Crystal record: MnOs6Ga6 (Immm)

This crystal was modelled from MnFe6Ga6 (Immm) by replacing Fe by Os.

How was it computed?
r2SCAN: meta-GGA DFT (VASP), gave the structure
PBEsol: plane-wave DFT (GPAW), relaxed for itself
PET-OMat-S: machine-learned potential, relaxed for itself
TM: meta-GGA DFT (VASP), at the r2SCAN geometry

Computing times, on virtual CPUs of a shared Intel Xeon server
Method | k-points | One run
r2SCAN (VASP) | 7×7×7 | not given
r2SCAN (GPAW) | 7×7×7 | 16 min on 8 CPUs
PBEsol (GPAW) | 7×7×7 | 5.9 min on 8 CPUs
TM (VASP) | 7×7×7 | not given
PET-OMat-S | n/a | under 1 s on 1 CPU
PBEsol+DMFT (w2dynamics) | 8×8×8 | not given
One run is the wall time to compute the 13-atom cell from scratch, at fixed geometry with those k-points, plus any analysis of its bands, orbitals and charges, which differs between methods. DMFT's k-points and times are for primitive cells, which can have fewer atoms, and one run covers its bands and all the iterations of its loop.

A machine-learned potential finds that this structure, once disturbed, distorts and gains at least 109 meV per atom. r2SCAN tends to overstate a metal's moments. The formation energy's elemental references include antiferromagnetic fcc Mn. TM is Tao and Mo's meta-GGA, which comes from an expansion of the density matrix. The density of states is a broadened average over interpolated bands, and can be 20% or more from the value at the Fermi level itself. The spins were started parallel, and another order may lie lower.

Where are the atoms?
Orthorhombic, Immm (No. 71), with a = 5.308 Å, b = 8.360 Å, c = 9.230 Å
Mn 2a (0, 0, 0)
Os 4h (1/2, 0.246, 0), 8k (1/4, 1/4, 1/4)
Ga 4g (0, 0.345, 0), 4i (0, 0, 0.336), 4j (1/2, 0, 0.168)

What does the calculation predict?
Property | r2SCAN | PBEsol | PET-OMat-S | TM
Formation energy (eV/atom) | 0.175 | 0.300 | 0.265 | n/a
Spin moment per atom (μB) | 0.69 | 0.31 | n/a | 0.53
Volume per atom (Å³) | 15.75 | 15.51 | 16.06 | n/a
Bulk modulus (GPa) | n/a | n/a | 170 | n/a
Density of states within 0.4 eV of E_F (states/eV per atom) | 0.65 | 0.87 | n/a | 0.92

It has no band gap in r2SCAN, and the states at the Fermi level are mainly Os d. Dynamical mean-field theory (PBEsol+DMFT in w2dynamics; U = 6 eV and J = 0.76 eV on Mn d) describes the paramagnet at 600 K. Such results depend on U and J. The paramagnet is a metal whose carriers scatter strongly off the large moments of Mn, so no mass enhancement is given. It has unscreened d moments of up to 3.9 μB.

What is known of its stability?
At 0 K, PET-OMat-S finds it unstable, with imaginary vibration at the zone centre (down to 61i cm⁻¹). In r2SCAN it is unstable against its elements.